Crystal record: AlAgCu2 (P-3m1)

AlAgCu2 was modelled from NiAgCu2 (P-3m1; itself made from Cu by substitution) by replacing Ni by Al.

PBEsol: plane-wave DFT (VASP), gave the structure
PET-OMat-S: machine-learned potential, relaxed for itself

Computing times, on virtual CPUs of a shared server
Method | k-points | One run
PBEsol (VASP) | 15×15×4 | 50 s on 1 CPU
PET-OMat-S | n/a | under 1 s on 1 CPU
One run is the wall time to compute the 4-atom cell from scratch, at fixed geometry with those k-points, plus any analysis of its bands, orbitals and charges, which differs between methods.

In a related crystal, the Drude plasma energy (mean over directions) still moved with a finer grid through the Fermi surface. The plasma energy is the unscreened one, from the bands' slopes on the Fermi surface, which was sampled on a fine grid of its own, and not on the k-mesh. It is not the plasmon's energy, which is shifted by transitions between bands. Among metals that have been measured, Drude fits to optical data mostly come within 10% of such values for simple and noble metals. They are up to about 40% lower for transition metals and their compounds, and lower still for strongly correlated ones. The mean over directions is a root mean square. The product ρλ of resistivity and mean free path follows from the Fermi surface alone, which was sampled on a fine grid of its own, and not on the k-mesh. It assumes one mean free path λ for all electrons, and gives neither ρ nor λ by itself. The smaller it is, the less resistivity a thin film's or wire's surfaces add. As a guide to real films it is rough: among metals that have been measured, fits to resistivity against thickness match it for some, and are larger for most, at times tenfold. The mean over directions is a harmonic one.

data_AlAgCu2
_symmetry_space_group_name_H-M 'P-3m1'
_symmetry_Int_Tables_number 164
_cell_length_a 2.754
_cell_length_b 2.754
_cell_length_c 8.367
_cell_angle_alpha 90
_cell_angle_beta 90
_cell_angle_gamma 120
loop_
_atom_site_label
_atom_site_fract_x
_atom_site_fract_y
_atom_site_fract_z
Al1 0 0 0.5
Cu1 0.3333 0.6667 0.2624
Ag1 0 0 0

Property | PBEsol | PET-OMat-S
Formation energy (eV/atom) | −0.016 | −0.018
Volume per atom (Å³) | 13.73 | 14.26
Drude plasma energy (mean over directions), in eV | 7.23 | n/a
Resistivity times mean free path, ρλ (mean over directions), in 10⁻¹⁶ Ω m² | 9.50 | n/a

It has no band gap in PBEsol.

At 0 K, PBEsol finds no imaginary vibration at the zone centre.